Relaxed structures: LiGaTe2

In LiGaTe2, a fraction x of the Li atoms was replaced by Cu. Every composition used one cell of 8 atoms with 2 of these sites, and the atoms and the lattice relaxed.

LiCuGa2Te4 (I-4), relaxed in LDA (GPAW):
{"group": "I-4", "cell": {"a": 6.01, "c": 11.881}, "sites": [["Cu", "2b", 0, 0, 0.5], ["Ga", "2a", 0, 0, 0], ["Ga", "2c", 0, 0.5, 0.25], ["Li", "2d", 0, 0.5, 0.75], ["Te", "8g", 0.2415, 0.2454, 0.3785]]}
